Relaxed structures: LaOCl

In LaOCl, every Cl atom was replaced by F or I. Each began in the structure of LaOCl, and the atoms and the lattice relaxed within its symmetry.

LaOCl (P4/nmm), relaxed in PBE+D3 (SIESTA):
{"group": "P4/nmm", "origin": 2, "cell": {"a": 4.109, "c": 6.94}, "sites": [["Cl", "2c", 0.25, 0.25, 0.3702], ["La", "2c", 0.25, 0.25, 0.824], ["O", "2a", 0.25, 0.75, 0]]}

LaOF (P4/nmm), unstable to distortion according to a learned potential, relaxed in PBEsol (VASP):
{"group": "P4/nmm", "origin": 2, "cell": {"a": 3.947, "c": 5.971}, "sites": [["F", "2c", 0.25, 0.25, 0.3861], ["La", "2c", 0.25, 0.25, 0.7914], ["O", "2a", 0.25, 0.75, 0]]}

LaOF (P4/nmm), unstable to distortion according to a learned potential, relaxed in PBE+D3 (SIESTA):
{"group": "P4/nmm", "origin": 2, "cell": {"a": 3.989, "c": 6.036}, "sites": [["F", "2c", 0.25, 0.25, 0.3865], ["La", "2c", 0.25, 0.25, 0.7922], ["O", "2a", 0.25, 0.75, 0]]}

LaOI (P4/nmm), relaxed in PBEsol (VASP):
{"group": "P4/nmm", "origin": 2, "cell": {"a": 4.112, "c": 9.197}, "sites": [["I", "2c", 0.25, 0.25, 0.3302], ["La", "2c", 0.25, 0.25, 0.8714], ["O", "2a", 0.25, 0.75, 0]]}

LaOI (P4/nmm), relaxed in PBE+D3 (SIESTA):
{"group": "P4/nmm", "origin": 2, "cell": {"a": 4.152, "c": 9.166}, "sites": [["I", "2c", 0.25, 0.25, 0.3365], ["La", "2c", 0.25, 0.25, 0.8691], ["O", "2a", 0.25, 0.75, 0]]}
